Relaxed structures from a DFT study of interstitial Mo in LiNbO3 (R3c)

They can include metastable forms and reference structures, such as a clean host or a free molecule. Learned potentials proposed many of the starting structures, and made any amorphous part.

A periodic cell (Li38MoNb38O114, charge +1, atomic moments summing to 0.9 μB), relaxed in r2SCAN:
191
Lattice="7.7065 10.3818 4.6279 12.8441 -1.4831 -4.6279 -5.1376 11.8649 -4.6279" pbc="T T T"
O 8.395 8.96 -7.693
O 6.134 10.497 -7.7
O 8.599 11.69 -7.687
Li 5.152 8.905 -6.969
Li 10.268 8.902 -6.945
Li 7.702 13.344 -6.932
Nb 7.725 10.407 -6.269
Nb 10.309 5.92 -6.24
Nb 2.58 10.416 -6.242
Nb 10.272 14.812 -6.206
O 12.158 3.01 -5.378
O 9.304 4.572 -5.365
O 6.84 5.756 -5.37
O 11.991 5.756 -5.374
O 4.474 7.472 -5.387
O 9.619 7.471 -5.371
O 1.573 9.042 -5.39
O 6.728 9.015 -5.39
O 11.851 9.045 -5.388
O -0.894 10.219 -5.385
O 4.265 10.232 -5.39
O 9.386 10.204 -5.374
O 7.023 11.916 -5.371
O 12.154 11.929 -5.38
O 1.884 11.95 -5.38
O 9.278 13.446 -5.355
O 4.142 13.51 -5.385
O 6.83 14.637 -5.359
O 11.96 14.661 -5.37
O 9.594 16.354 -5.299
O 11.839 17.932 -5.326
Li 2.574 7.426 -4.932
Li 12.788 7.453 -4.67
Li 0.009 11.898 -4.652
Li 5.134 11.905 -4.652
Li 10.3 2.976 -4.614
Li 7.741 7.41 -4.648
Li 10.275 11.863 -4.62
Li 7.703 16.308 -4.641
Li 12.847 16.322 -4.642
Nb 12.954 4.398 -4.006
Nb 5.221 8.926 -3.991
Nb -0.055 8.958 -3.989
Nb 2.604 13.371 -3.956
Nb 10.276 -0.001 -3.94
Nb 7.724 4.448 -3.935
Nb 10.289 8.892 -3.946
Nb 7.702 13.349 -3.918
Nb 12.858 13.349 -3.931
Nb -2.568 13.36 -3.949
Nb 15.42 17.784 -3.918
Nb 10.278 17.801 -3.838
O 8.593 -0.178 -3.074
O 10.965 1.521 -3.059
O 5.827 1.554 -3.052
O 3.56 3.073 -3.07
O 8.719 3.094 -3.069
O 6.041 4.273 -3.06
O 3.333 5.955 -3.145
O 8.408 5.998 -3.064
O 0.926 7.507 -3.132
O 6.138 7.549 -3.07
O 11.299 7.536 -3.071
O -1.687 8.734 -3.063
O 8.612 8.722 -3.072
O 3.469 8.81 -3.137
O 0.688 10.432 -3.064
O 5.845 10.449 -3.066
O 10.969 10.439 -3.057
O 16.101 10.419 -3.056
O -1.571 11.986 -3.073
O 3.574 11.994 -3.069
O 8.701 11.978 -3.054
O 13.845 11.98 -3.063
O 0.908 13.169 -3.07
O 11.172 13.166 -3.066
O 16.293 13.163 -3.06
O -1.884 14.897 -3.064
O 3.251 14.909 -3.065
O 13.541 14.89 -3.061
O 6.134 16.434 -3.063
O 3.469 17.639 -3.054
O 13.739 17.611 -3.056
O 13.852 3.045 -3.046
O 11.235 4.257 -3.026
O 13.646 6.061 -3.046
O 13.742 8.755 -3.044
O 6.023 13.173 -3.049
O 8.385 14.888 -3.047
O 11.263 16.418 -3.017
O 16.413 16.434 -3.045
O 0.982 16.478 -3.049
O 8.591 17.641 -3.01
O 10.987 19.339 -3.013
Li -0.021 5.898 -2.359
Li 5.195 5.934 -2.367
Li 2.57 10.424 -2.353
Li 7.728 1.503 -2.322
Li 10.319 5.914 -2.34
Li 7.72 10.383 -2.315
Li 12.849 10.397 -2.3
Li 5.119 14.843 -2.319
Li 10.281 14.822 -2.348
Li 15.428 14.83 -2.318
Li 0.016 14.859 -2.344
Li 7.703 19.294 -2.338
Nb 2.582 7.417 -2.036
Li 15.378 5.933 -1.802
Nb 10.323 3.019 -1.651
Nb -0.017 11.898 -1.656
Nb 2.514 16.33 -1.651
Nb -0.027 2.947 -1.643
Nb 5.147 2.978 -1.628
Nb 7.743 7.413 -1.633
Nb 12.843 7.426 -1.601
Nb 17.988 7.406 -1.619
Nb 10.29 11.84 -1.639
Nb 5.126 11.869 -1.626
Nb 15.419 11.87 -1.614
Nb 7.682 16.31 -1.611
Nb 12.87 16.3 -1.611
Nb 5.108 20.762 -1.642
O 1.66 2.757 -0.76
O 4.429 4.528 -0.758
O 1.628 5.95 -0.838
O 6.738 6.055 -0.753
O 4.299 7.328 -0.806
O 17.278 8.95 -0.776
O 7.049 8.961 -0.762
O 4.134 10.492 -0.757
O 19.548 10.479 -0.763
O 1.678 11.689 -0.754
O 17.097 11.687 -0.751
O 9.586 13.403 -0.76
O 11.868 14.929 -0.762
O 1.559 14.95 -0.752
O 9.373 16.132 -0.755
O 6.995 17.859 -0.756
O 1.886 0.052 -0.744
O 4.142 1.623 -0.745
O 6.805 2.814 -0.74
O 9.6 4.531 -0.746
O 11.868 6.052 -0.749
O 14.507 7.238 -0.675
O 9.409 7.255 -0.749
O 1.828 8.92 -0.749
O 12.167 8.976 -0.742
O 9.288 10.506 -0.739
O 14.419 10.513 -0.741
O 6.805 11.679 -0.745
O 11.954 11.697 -0.745
O 4.441 13.396 -0.74
O 14.74 13.413 -0.742
O 6.698 14.942 -0.744
O 4.215 16.121 -0.749
O 1.886 17.875 -0.74
O 4.142 19.405 -0.744
O 1.662 20.587 -0.743
Li 5.198 8.952 -0.074
Li 2.578 4.334 -0.048
Li 7.709 4.464 0.003
Li 10.287 8.909 0
Li 15.413 8.909 -0.018
Li 7.683 13.34 -0.018
Li 12.863 13.346 -0.006
Li 2.561 13.37 -0.014
Li 5.112 17.781 -0.015
Mo 2.565 7.333 0.419
Nb 5.123 5.991 0.598
Nb 2.517 10.437 0.642
Nb 10.258 14.758 0.635
Nb 10.272 5.933 0.696
Nb 7.689 10.38 0.68
Nb 12.848 10.388 0.703
Nb 5.111 14.848 0.675
O 3.475 8.897 1.533
O 5.999 10.186 1.542
O 3.365 5.803 1.62
O 5.8 7.483 1.563
O 10.964 7.483 1.562
O 8.688 9.02 1.573
O 13.844 9.032 1.572
O 11.166 10.212 1.568
O 8.38 11.919 1.553
O 6.124 13.48 1.559
O 8.608 14.649 1.555
O 5.815 16.379 1.564
Li 7.69 7.413 2.311
Li 5.135 11.861 2.296
Li 10.268 11.861 2.309
Li 7.704 10.374 4.623

A periodic cell (Li38MoNb38O114, charge +3, atomic moments summing to 2.8 μB), relaxed in r2SCAN:
191
Lattice="7.7065 10.3818 4.6279 12.8441 -1.4831 -4.6279 -5.1376 11.8649 -4.6279" pbc="T T T"
Li 7.71 10.381 -9.249
O 8.385 8.94 -7.669
O 6.123 10.486 -7.667
O 8.584 11.667 -7.674
Li 10.278 8.886 -6.968
Li 7.686 13.318 -6.965
Li 5.144 8.889 -6.933
Nb 10.268 5.893 -6.265
Nb 10.191 14.854 -6.302
Nb 2.588 10.374 -6.221
Nb 7.706 10.366 -6.229
O 12.168 3.03 -5.367
O 9.266 4.541 -5.383
O 6.812 5.732 -5.374
O 11.946 5.755 -5.364
O 9.579 7.448 -5.366
O 1.581 9.018 -5.36
O 6.704 8.999 -5.367
O 11.856 9.006 -5.371
O -0.896 10.194 -5.368
O 4.258 10.191 -5.356
O 9.382 10.183 -5.361
O 1.899 11.918 -5.363
O 7.029 11.913 -5.357
O 12.133 11.914 -5.419
O 4.153 13.458 -5.365
O 9.297 13.469 -5.365
O 6.822 14.644 -5.367
O 11.95 14.712 -5.43
O 9.579 16.379 -5.372
O 11.837 17.936 -5.361
O 4.442 7.452 -5.347
Li 12.851 7.419 -4.666
Li 10.267 11.834 -4.677
Li 10.292 2.969 -4.602
Li 2.561 7.423 -4.615
Li 7.673 7.396 -4.629
Li 5.141 11.849 -4.63
Li 0.008 11.852 -4.63
Li 7.707 16.306 -4.594
Li 12.842 16.371 -4.636
Nb 12.788 13.427 -4.189
Nb 12.81 4.443 -3.975
Nb 10.232 8.816 -3.976
Nb 7.684 13.386 -3.97
Nb 10.279 -0.024 -3.905
Nb 7.703 4.454 -3.928
Nb -0.001 8.883 -3.93
Nb 5.15 8.895 -3.91
Nb -2.58 13.329 -3.912
Nb 2.581 13.339 -3.912
Nb 10.283 17.799 -3.919
Nb 15.421 17.791 -3.929
O 8.583 -0.185 -3.065
O 10.955 1.536 -3.05
O 8.704 3.083 -3.058
O 13.824 3.084 -3.062
O 11.173 4.274 -3.055
O 3.273 5.988 -3.05
O 8.384 5.979 -3.055
O 13.535 5.997 -3.058
O 1.005 7.536 -3.053
O 11.269 7.522 -3.058
O 13.735 8.752 -3.083
O 0.686 10.437 -3.058
O 10.988 10.416 -3.091
O 16.081 10.456 -3.059
O -1.583 11.966 -3.057
O 8.72 11.985 -3.07
O 13.77 12.025 -3.063
O 0.896 13.157 -3.065
O 16.298 13.178 -3.059
O -1.901 14.886 -3.058
O 3.266 14.887 -3.053
O 8.396 14.882 -3.055
O 0.994 16.442 -3.053
O 11.27 16.428 -3.054
O 16.413 16.423 -3.056
O 5.827 1.531 -3.015
O 3.582 3.089 -3.028
O 6.046 4.251 -3.017
O 6.142 7.525 -3.047
O -1.674 8.704 -3.047
O 3.469 8.719 -3.045
O 8.596 8.718 -3.047
O 5.832 10.436 -3.043
O 3.582 11.977 -3.043
O 6.042 13.17 -3.045
O 11.238 13.159 -3.049
O 13.487 14.808 -3.034
O 6.136 16.437 -3.043
O 3.456 17.624 -3.045
O 8.599 17.613 -3.045
O 13.735 17.579 -3.049
O 10.96 19.336 -3.047
Li -0.003 14.818 -2.47
Li 15.395 14.863 -2.357
Li 7.719 1.473 -2.308
Li 0.026 5.93 -2.328
Li 5.152 5.93 -2.308
Li 10.25 5.919 -2.301
Li 15.441 5.932 -2.319
Li 2.576 10.379 -2.349
Li 7.69 10.361 -2.321
Li 5.141 14.84 -2.322
Li 10.282 14.843 -2.338
Li 7.701 19.264 -2.312
Mo 12.851 10.395 -2.191
Nb 10.159 11.898 -1.672
Nb 15.506 11.935 -1.663
Li 12.839 13.406 -1.676
Nb 0.013 2.946 -1.608
Nb 10.254 2.955 -1.62
Nb 12.865 7.308 -1.65
Nb 2.583 7.418 -1.609
Nb 7.704 7.407 -1.598
Nb 17.989 7.422 -1.601
Nb 0.01 11.822 -1.638
Nb 5.167 11.88 -1.623
Nb 2.592 16.333 -1.633
Nb 7.729 16.319 -1.613
Nb 12.842 16.333 -1.618
Nb 5.132 20.755 -1.605
Nb 5.137 2.972 -1.532
O 12.154 8.979 -0.798
O 17.306 8.984 -0.75
O 14.416 10.49 -0.797
O 12.006 11.761 -0.811
O 1.593 14.925 -0.776
O 11.907 14.87 -0.752
O 1.883 0.053 -0.739
O 4.149 1.588 -0.714
O 1.679 2.78 -0.734
O 6.829 2.791 -0.714
O 4.444 4.514 -0.708
O 9.605 4.501 -0.734
O 11.868 6.032 -0.722
O 1.579 6.06 -0.739
O 6.713 6.054 -0.722
O 4.255 7.244 -0.732
O 9.395 7.216 -0.748
O 14.512 7.249 -0.736
O 1.894 8.964 -0.733
O 7.043 8.963 -0.733
O 4.165 10.501 -0.729
O 9.316 10.501 -0.737
O 19.553 10.509 -0.729
O 1.673 11.695 -0.74
O 6.837 11.686 -0.747
O 17.092 11.722 -0.72
O 4.462 13.401 -0.732
O 9.582 13.406 -0.734
O 14.623 13.373 -0.747
O 6.72 14.95 -0.729
O 4.249 16.137 -0.737
O 9.408 16.121 -0.743
O 1.88 17.84 -0.729
O 7.031 17.845 -0.731
O 4.137 19.392 -0.737
O 1.676 20.583 -0.72
Li 2.568 4.449 -0.019
Li 7.708 4.446 -0.001
Li 5.172 8.884 0
Li 10.268 8.875 -0.006
Li 15.432 8.902 -0.005
Li 2.572 13.341 -0.043
Li 7.707 13.348 0.028
Li 5.141 17.799 -0.005
Li 12.857 13.34 0.403
Nb 2.647 10.377 0.645
Nb 5.136 5.95 0.72
Nb 10.273 5.929 0.713
Nb 7.707 10.376 0.709
Nb 5.177 14.823 0.673
Nb 10.292 14.839 0.714
Nb 12.852 10.372 0.771
O 3.448 5.769 1.57
O 5.823 7.491 1.591
O 10.965 7.48 1.561
O 3.56 9.025 1.586
O 8.707 9.02 1.574
O 13.824 9.001 1.585
O 6.034 10.205 1.578
O 11.164 10.219 1.575
O 8.39 11.93 1.577
O 6.128 13.469 1.579
O 8.622 14.649 1.58
O 5.83 16.362 1.581
Li 7.703 7.428 2.315
Li 5.158 11.849 2.321
Li 10.275 11.877 2.324

A periodic cell (Li38MoNb38O114, charge +5, atomic moments summing to 0.9 μB), relaxed in r2SCAN:
191
Lattice="7.7065 10.3818 4.6279 12.8441 -1.4831 -4.6279 -5.1376 11.8649 -4.6279" pbc="T T T"
O 8.402 8.924 -7.652
O 8.597 11.65 -7.666
O 6.135 10.477 -7.648
Li 10.307 8.877 -7.045
Li 7.678 13.297 -6.984
Li 5.157 8.875 -6.929
Nb 10.288 5.79 -6.34
Nb 10.161 14.869 -6.339
Nb 2.593 10.369 -6.224
Nb 7.726 10.353 -6.22
O 12.165 3.032 -5.368
O 9.268 4.509 -5.397
O 6.811 5.699 -5.384
O 11.938 5.754 -5.375
O 9.545 7.391 -5.374
O 1.574 9.013 -5.375
O 6.718 8.991 -5.362
O 11.851 8.996 -5.377
O -0.895 10.186 -5.375
O 4.26 10.177 -5.355
O 1.903 11.907 -5.366
O 7.046 11.896 -5.352
O 12.127 11.897 -5.403
O 4.162 13.454 -5.359
O 9.3 13.472 -5.375
O 6.832 14.632 -5.366
O 11.938 14.729 -5.415
O 9.574 16.381 -5.381
O 11.839 17.931 -5.365
O 4.456 7.434 -5.336
O 9.411 10.181 -5.319
Li 12.86 7.405 -4.712
Li 5.146 11.835 -4.654
Li 10.246 11.863 -4.729
Li 10.293 2.94 -4.579
Li 2.563 7.43 -4.616
Li 7.614 7.355 -4.638
Li 0.01 11.847 -4.641
Li -5.12 11.862 -4.618
Li 7.706 16.295 -4.58
Li 12.846 16.394 -4.642
Nb 12.752 13.459 -4.239
Nb 10.184 8.667 -4.098
Nb 12.791 4.433 -4.006
Nb 7.702 13.393 -3.996
Nb 10.29 -0.044 -3.892
Nb 7.701 4.448 -3.926
Nb 0.004 8.88 -3.932
Nb 5.15 8.887 -3.913
Nb -2.572 13.321 -3.913
Nb 2.583 13.329 -3.916
Nb 10.296 17.801 -3.922
Nb 15.425 17.791 -3.928
O 8.581 -0.196 -3.071
O 10.955 1.53 -3.05
O 8.714 3.082 -3.053
O 13.816 3.087 -3.069
O 11.181 4.28 -3.051
O 8.39 5.977 -3.065
O 13.546 6.02 -3.09
O 1.018 7.54 -3.052
O 6.163 7.528 -3.05
O 11.294 7.537 -3.057
O -1.671 8.687 -3.051
O 13.723 8.87 -3.071
O 0.688 10.432 -3.06
O -1.572 11.961 -3.062
O 8.761 11.962 -3.101
O 0.897 13.148 -3.064
O 16.278 13.162 -3.078
O -1.9 14.883 -3.055
O 3.256 14.879 -3.053
O 8.408 14.866 -3.053
O 11.281 16.422 -3.061
O 16.42 16.406 -3.067
O 5.827 1.535 -3.035
O 3.585 3.089 -3.032
O 6.05 4.252 -3.015
O 3.283 5.993 -3.034
O 3.479 8.721 -3.034
O 8.639 8.722 -3.036
O 5.845 10.43 -3.044
O 11.162 10.365 -3.025
O 16.093 10.439 -3.038
O 13.74 11.893 -3.042
O 3.591 11.972 -3.048
O 11.239 13.126 -3.047
O 6.059 13.163 -3.047
O 13.486 14.753 -3.016
O 0.992 16.434 -3.043
O 6.146 16.434 -3.044
O 3.459 17.614 -3.031
O 8.61 17.594 -3.043
O 13.744 17.553 -3.047
O 10.969 19.325 -3.045
Li -0.005 14.803 -2.552
Li 0.06 5.919 -2.352
Li 2.575 10.382 -2.382
Li 5.137 14.851 -2.36
Li 10.292 14.862 -2.351
Li 15.373 14.868 -2.375
Li 7.722 1.467 -2.318
Li 5.163 5.935 -2.3
Li 10.243 5.911 -2.287
Li 15.466 5.933 -2.333
Li 7.717 10.34 -2.336
Mo 12.806 10.365 -2.269
Li 7.708 19.267 -2.309
Nb 12.888 7.241 -1.665
Nb 5.211 11.885 -1.668
Nb 10.109 11.952 -1.654
Nb 15.54 11.97 -1.681
Li 12.824 13.378 -1.694
Nb 0.024 2.932 -1.609
Nb 10.25 2.948 -1.619
Nb 2.587 7.428 -1.595
Nb 7.715 7.4 -1.598
Nb 17.999 7.419 -1.599
Nb 0.021 11.819 -1.647
Nb 2.581 16.32 -1.626
Nb 7.739 16.326 -1.617
Nb 12.835 16.316 -1.619
Nb 5.133 20.75 -1.609
Nb 5.14 2.969 -1.534
O 12.22 9.001 -0.859
O 14.307 10.513 -0.886
O 11.995 11.71 -0.867
O 9.412 7.201 -0.755
O 6.849 11.687 -0.751
O 11.892 14.854 -0.754
O 1.891 0.05 -0.744
O 4.152 1.589 -0.717
O 1.677 2.778 -0.726
O 6.831 2.777 -0.72
O 4.457 4.512 -0.705
O 9.618 4.496 -0.73
O 11.883 6.024 -0.712
O 1.581 6.064 -0.741
O 6.726 6.055 -0.715
O 4.26 7.246 -0.723
O 14.529 7.252 -0.743
O 1.887 8.97 -0.71
O 7.062 8.962 -0.739
O 17.316 8.979 -0.747
O 4.189 10.496 -0.735
O 9.329 10.502 -0.747
O 19.549 10.512 -0.722
O 1.683 11.688 -0.748
O 17.075 11.703 -0.698
O 4.462 13.386 -0.74
O 9.546 13.42 -0.709
O 14.613 13.356 -0.745
O 1.589 14.906 -0.747
O 6.717 14.938 -0.732
O 4.242 16.124 -0.737
O 9.408 16.116 -0.734
O 1.88 17.83 -0.725
O 7.031 17.834 -0.73
O 4.136 19.391 -0.739
O 1.678 20.578 -0.706
Li 2.572 13.332 -0.079
Li 2.58 4.448 -0.044
Li 7.713 4.431 -0.004
Li 5.208 8.864 -0.003
Li 10.275 8.872 -0.03
Li 15.432 8.911 -0.027
Li 5.134 17.799 -0.048
Li 7.704 13.348 0.057
Li 12.858 13.371 0.397
Nb 2.732 10.385 0.599
Nb 5.187 14.775 0.616
Nb 5.147 5.945 0.719
Nb 10.266 5.924 0.725
Nb 7.717 10.364 0.706
Nb 10.298 14.857 0.734
Nb 12.85 10.374 0.78
O 3.453 5.761 1.569
O 5.824 7.488 1.593
O 10.969 7.48 1.553
O 3.554 9.027 1.596
O 8.71 9.012 1.57
O 13.832 9.002 1.561
O 6.043 10.194 1.574
O 11.159 10.214 1.553
O 8.384 11.929 1.582
O 6.119 13.461 1.579
O 8.626 14.647 1.592
O 5.839 16.334 1.567
Li 7.706 7.42 2.318
Li 5.173 11.826 2.34
Li 10.279 11.874 2.319

A periodic cell (Li38MoNb38O114, charge +2, atomic moments summing to 1.9 μB), relaxed in r2SCAN:
191
Lattice="7.7065 10.3818 4.6279 12.8441 -1.4831 -4.6279 -5.1376 11.8649 -4.6279" pbc="T T T"
O 8.442 8.951 -7.71
O 6.108 10.493 -7.719
O 8.604 11.728 -7.732
Li 10.304 8.878 -6.989
Li 7.71 13.36 -6.985
Li 5.1 8.867 -6.943
Nb 7.671 10.384 -6.482
Nb 10.29 5.897 -6.265
Nb 10.305 14.908 -6.297
Nb 2.573 10.371 -6.239
O 12.138 11.902 -5.483
O 12.147 3.041 -5.353
O 9.298 4.569 -5.36
O 6.841 5.731 -5.37
O 11.949 5.764 -5.359
O 4.528 7.482 -5.381
O 9.587 7.495 -5.384
O 1.596 9 -5.368
O 11.846 9.005 -5.382
O -0.868 10.198 -5.371
O 4.261 10.196 -5.377
O 1.898 11.919 -5.369
O 7.081 11.878 -5.358
O 4.162 13.455 -5.37
O 6.832 14.63 -5.391
O 11.957 14.653 -5.395
O 9.578 16.382 -5.366
O 11.848 17.902 -5.358
O 6.809 9.103 -5.327
O 9.373 10.316 -5.335
O 9.362 13.458 -5.349
Li 2.604 7.387 -4.654
Li 7.678 7.398 -4.677
Li 5.135 11.831 -4.657
Li 0.016 11.857 -4.679
Li 10.275 2.977 -4.646
Li 12.883 7.399 -4.626
Li 7.7 16.35 -4.637
Li 12.853 16.288 -4.612
Mo 10.368 11.928 -4.371
Nb 10.226 0.048 -3.98
Nb 0 8.849 -3.957
Nb 10.267 8.799 -3.971
Nb 5.121 8.853 -3.962
Li 7.659 10.372 -3.971
Nb 12.793 13.284 -4.009
Nb -2.519 13.352 -3.955
Nb 7.618 13.417 -3.984
Nb 15.404 17.762 -3.953
Nb 7.708 4.472 -3.939
Nb 12.84 4.454 -3.918
Nb 2.587 13.333 -3.929
Nb 10.282 17.799 -3.915
O 8.596 -0.172 -3.055
O 5.822 1.545 -3.059
O 10.964 1.532 -3.063
O 8.713 3.083 -3.059
O 8.41 6.005 -3.068
O 13.524 6.003 -3.052
O 6.159 7.531 -3.062
O -1.662 8.713 -3.055
O 13.718 8.704 -3.064
O 8.579 8.826 -3.051
O 0.71 10.424 -3.076
O 5.909 10.422 -3.064
O 11.014 10.427 -3.084
O 16.08 10.435 -3.061
O 8.64 11.9 -3.09
O -1.576 11.967 -3.075
O 3.587 11.96 -3.062
O 13.789 11.973 -3.053
O 0.909 13.156 -3.066
O 16.294 13.155 -3.067
O -1.875 14.894 -3.069
O 13.482 14.916 -3.065
O 0.998 16.43 -3.056
O 6.139 16.427 -3.062
O 3.467 17.613 -3.06
O 8.596 17.61 -3.054
O 10.96 19.345 -3.054
O 3.563 3.095 -3.041
O 13.834 3.087 -3.036
O 6.047 4.278 -3.045
O 11.171 4.276 -3.04
O 3.25 6.004 -3.05
O 0.997 7.53 -3.045
O 11.233 7.515 -3.032
O 3.481 8.723 -3.046
O 6.021 13.184 -3.044
O 3.256 14.878 -3.045
O 8.397 14.866 -3.042
O 11.252 16.449 -3.021
O 16.407 16.432 -3.05
O 13.756 17.638 -3.046
O 11.11 13.275 -2.919
Li 0.011 14.813 -2.366
Li 15.377 14.814 -2.363
Li 7.687 1.476 -2.319
Li -0.002 5.929 -2.304
Li 5.131 5.937 -2.326
Li 10.276 5.913 -2.274
Li 15.414 5.962 -2.318
Li 12.849 10.348 -2.285
Li 2.606 10.352 -2.318
Li 5.129 14.842 -2.289
Li 7.718 19.28 -2.333
Li 10.247 14.897 -2.247
Li 7.707 10.368 -1.897
Nb 0.056 11.76 -1.693
Nb 12.869 16.23 -1.651
Nb 0.005 2.986 -1.593
Nb 5.16 2.975 -1.62
Nb 10.23 2.967 -1.646
Nb 2.575 7.402 -1.604
Nb 7.702 7.418 -1.61
Nb 12.858 7.415 -1.598
Nb 17.977 7.408 -1.599
Nb 5.139 11.829 -1.613
Nb 15.37 11.868 -1.637
Nb 2.575 16.297 -1.615
Nb 7.706 16.303 -1.62
Nb 5.155 20.753 -1.601
Nb 10.259 11.899 -1.545
O 1.899 0.062 -0.757
O 9.388 7.229 -0.752
O 4.16 1.603 -0.749
O 1.684 2.807 -0.743
O 6.831 2.781 -0.741
O 4.466 4.507 -0.741
O 9.598 4.494 -0.737
O 1.581 6.054 -0.719
O 6.726 6.051 -0.734
O 11.851 6.053 -0.741
O 4.258 7.236 -0.74
O 14.522 7.246 -0.73
O 7.03 8.938 -0.698
O 17.284 8.947 -0.739
O 1.893 8.962 -0.749
O 12.157 8.96 -0.74
O 4.147 10.483 -0.738
O 9.253 10.503 -0.687
O 14.406 10.5 -0.747
O 19.55 10.511 -0.748
O 1.687 11.685 -0.742
O 6.805 11.661 -0.701
O 11.936 11.683 -0.716
O 17.07 11.685 -0.747
O 4.474 13.38 -0.732
O 9.534 13.406 -0.669
O 14.729 13.4 -0.741
O 1.593 14.962 -0.717
O 6.708 14.953 -0.738
O 11.845 14.958 -0.703
O 4.255 16.126 -0.746
O 9.38 16.125 -0.741
O 1.899 17.863 -0.745
O 7.021 17.85 -0.736
O 4.167 19.39 -0.738
O 1.68 20.589 -0.739
Li 2.581 4.447 -0.031
Li 7.718 4.438 0.015
Li 5.142 8.892 0.019
Li 10.273 8.902 0
Li 15.405 8.9 0.006
Li 2.579 13.341 -0.011
Li 7.672 13.341 0.032
Li 12.838 13.339 0.008
Li 5.131 17.785 -0.016
Nb 5.167 5.934 0.689
Nb 10.282 5.939 0.706
Nb 2.564 10.367 0.709
Nb 12.843 10.376 0.712
Nb 5.129 14.813 0.695
Nb 10.261 14.832 0.728
Nb 7.72 10.38 0.781
O 3.463 5.771 1.565
O 5.821 7.467 1.584
O 10.973 7.473 1.576
O 3.557 9.013 1.583
O 8.703 8.998 1.605
O 13.844 9.017 1.579
O 6.02 10.195 1.599
O 11.171 10.199 1.58
O 8.4 11.926 1.615
O 6.135 13.475 1.578
O 8.587 14.677 1.607
O 5.813 16.371 1.581
Li 7.715 7.403 2.31
Li 5.133 11.864 2.287
Li 10.287 11.866 2.315
Li 7.72 10.396 4.472

A periodic cell (Li16MoNb16O48, charge +6), relaxed in r2SCAN:
81
Lattice="-5.1376 -8.8986 0 -10.2753 0 0 -5.1376 -2.9662 -9.2559" pbc="T T T"
Nb -15.416 -8.889 -9.151
Nb -10.274 -5.924 -8.757
Nb -18.047 -10.514 -8.505
Nb -12.723 -10.377 -8.492
Nb -15.501 -5.832 -8.482
O -14.597 -10.401 -7.698
O -17.148 -8.856 -7.687
O -14.557 -7.443 -7.706
O -9.449 -10.515 -7.595
O -9.252 -7.19 -7.635
O -11.889 -6.217 -7.647
O -9.715 -4.41 -7.648
O -14.677 -4.35 -7.616
O -6.72 -2.914 -7.599
O -12.127 -8.894 -7.511
O -6.81 -6.035 -7.496
O -11.931 -2.864 -7.497
Li -10.217 -8.809 -7.07
Li -12.817 -4.571 -7.077
Li -7.83 -4.426 -7.076
Li -15.411 -8.899 -6.482
Li -10.291 -5.944 -6.312
Nb -5.13 -2.958 -6.318
Nb -7.707 -7.488 -6.244
Nb -12.862 -7.398 -6.206
Nb -10.251 -2.942 -6.224
O -8.756 -8.78 -5.384
O -13.522 -5.83 -5.415
O -8.577 -3.192 -5.398
O -16.044 -10.357 -5.266
O -11.048 -10.365 -5.318
O -13.86 -8.716 -5.272
O -16.372 -7.633 -5.26
O -6.047 -4.382 -5.322
O -13.731 -3.067 -5.324
O -11.129 -7.37 -5.201
O -8.649 -5.951 -5.178
O -11.077 -4.5 -5.193
Li -7.659 -10.289 -4.609
Li -15.347 -6.031 -4.634
Li -7.837 -1.495 -4.626
Nb -10.385 -9.118 -3.988
Nb -7.465 -4.423 -4.013
Nb -12.977 -4.275 -3.993
Nb -15.414 -8.89 -3.799
Mo -10.239 -5.916 -3.806
O -9.58 -7.38 -3.054
O -11.866 -5.826 -3.079
O -6.841 -9.078 -2.971
O -11.955 -9.043 -2.997
O -14.717 -7.348 -2.962
O -6.742 -5.81 -3.002
O -9.37 -4.593 -3.028
O -4.244 -4.646 -3.019
O -12.156 -2.929 -3.01
O -7.03 -2.9 -3.023
O -9.293 -1.385 -2.966
O -4.154 -1.367 -3.01
Li -5.14 -2.982 -2.328
Li -12.756 -7.399 -2.187
Li -7.752 -7.349 -2.185
Li -10.325 -3.028 -2.176
Nb -5.1 -5.961 -1.577
Nb -7.771 -1.525 -1.587
Nb -2.575 -1.424 -1.585
O -5.844 -4.396 -0.761
O -3.566 -2.862 -0.766
O -6.045 -1.652 -0.751
O -6.148 -7.301 -0.655
O -11.181 -1.682 -0.652
O -8.384 -8.859 -0.63
O -13.532 -8.842 -0.647
O -11.297 -7.345 -0.585
O -13.764 -6.124 -0.632
O -8.557 -6.108 -0.602
O -11.01 -4.348 -0.599
O -8.709 -2.832 -0.636
Li -15.428 -8.911 -0.117
Li -2.654 -4.442 -0.052
Li -5.125 -0.071 -0.052
Li -7.658 -4.397 -0.031
